Relaxed structures: In2TeS

In In2TeS, every In atom was replaced by Ga, Hg or Pb. Each began in the structure of In2TeS, and the atoms and the lattice relaxed within its symmetry.

In2TeS (Ima2), unstable to distortion according to a learned potential, relaxed in PBE (VASP):
{"group": "Ima2", "cell": {"a": 6.903, "b": 8.468, "c": 8.352}, "sites": [["In", "4a", 0, 0, 0.2636], ["In", "4a", 0, 0, 0.7504], ["S", "4b", 0.25, 0.6538, 0.9183], ["Te", "4b", 0.25, 0.1858, 0.0678]]}

Hg2TeS (Imma), unstable to distortion according to a learned potential, relaxed in PBE (VASP):
{"group": "Imma", "cell": {"a": 7.251, "b": 7.37, "c": 13.534}, "sites": [["Hg", "4c", 0.25, 0.25, 0.25], ["Hg", "4d", 0.25, 0.25, 0.75], ["S", "4e", 0, 0.25, 0.6381], ["Te", "4e", 0, 0.25, 0.1053]]}

Pb2TeS (Imma), unstable to distortion according to a learned potential, relaxed in PBE (VASP):
{"group": "Imma", "cell": {"a": 7.655, "b": 7.859, "c": 8.387}, "sites": [["Pb", "8g", 0.25, 0.024, 0.75], ["S", "4e", 0, 0.25, 0.9084], ["Te", "4e", 0, 0.25, 0.4327]]}

Pb2TeS (Ima2), held on the lattice of In2TeS, relaxed in PBE (VASP):
{"group": "Ima2", "cell": {"a": 6.903, "b": 8.47, "c": 8.351}, "sites": [["Pb", "4a", 0, 0, 0.2085], ["Pb", "4a", 0, 0, 0.771], ["S", "4b", 0.25, 0.1651, 0.9979], ["Te", "4b", 0.25, 0.6992, 0.0226]]}
